Relaxed structures: W3MoO12

In W3MoO12, every W atom was replaced by Cr or Te. Each began in the structure of W3MoO12, and the atoms and the lattice relaxed within its symmetry.

Cr3MoO12 (I4mm), held on the lattice of W3MoO12, relaxed in PBEsol (VASP) (doubtful):
{"group": "I4mm", "cell": {"a": 7.524, "c": 7.877}, "sites": [["Cr", "2a", 0, 0, 0.7204], ["Cr", "4b", 0, 0.5, 0.2867], ["Mo", "2a", 0, 0, 0.2161], ["O", "2a", 0, 0, 0.0001], ["O", "2a", 0, 0, 0.5177], ["O", "4b", 0, 0.5, 0.4865], ["O", "8d", 0, 0.2509, 0.7506], ["O", "8d", 0, 0.2562, 0.2492]]}
